Crystal record: FeCoO2 (P3m1)

The starting structure is that of FeO (Fm-3m), with 1/2 of the Fe replaced by Co in one ordered arrangement.

How was it computed?
We optimised the atoms and lattice with plane-wave PBEsol in Quantum ESPRESSO, keeping the symmetry. We then ran optB86b-vdW (VASP) on the result. For comparison we relaxed it with the machine-learned potential MACE-MPA-0.

Computing times, on virtual CPUs of a shared server
Method | k-points | One run
PBEsol (Quantum ESPRESSO) | 12×12×2 | 8.4 min on 8 CPUs
optB86b-vdW (VASP) | 12×12×2 | not given
MACE-MPA-0 | n/a | under 1 s on 1 CPU
One run is the wall time to compute the 12-atom cell from scratch, at fixed geometry with those k-points, plus any analysis of its bands, orbitals and charges, which differs between methods.

PBEsol often misses the gap of magnetic compounds like this one. The spins were started parallel, and another order may lie lower. The k-mesh alone can make changes of about 3% in the density of states, so its trend here is hardly resolved.

What does the calculation predict?
Property | Method and value
Formation energy (eV/atom) | PBEsol gives −0.730
Spin moment per atom (μB) | PBEsol gives 1.74, optB86b-vdW gives 1.68
Volume per atom (Å³) | PBEsol gives 9.35, MACE-MPA-0 gives 10.63
Bulk modulus (GPa) | MACE-MPA-0 gives 173

It has no band gap in PBEsol, and the states at the Fermi level are mainly Co d and Fe d.

What is known of its stability?
At 0 K, MACE-MPA-0 finds no imaginary vibration in a supercell of 48 atoms.

Where are the atoms?
data_FeCoO2
_symmetry_space_group_name_H-M 'P3m1'
_symmetry_Int_Tables_number 156
_cell_length_a 3.056
_cell_length_b 3.056
_cell_length_c 13.873
_cell_angle_alpha 90
_cell_angle_beta 90
_cell_angle_gamma 120
loop_
_atom_site_label
_atom_site_fract_x
_atom_site_fract_y
_atom_site_fract_z
O1 0.3333 0.6667 0.9172
O2 0 0 0.7481
O3 0.6667 0.3333 0.5824
O4 0.3333 0.6667 0.4157
O5 0 0 0.2508
O6 0.6667 0.3333 0.0859
Fe1 0 0 0.0044
Fe2 0.6667 0.3333 0.8305
Fe3 0 0 0.4981
Co1 0.3333 0.6667 0.6633
Co2 0.6667 0.3333 0.3334
Co3 0.3333 0.6667 0.1702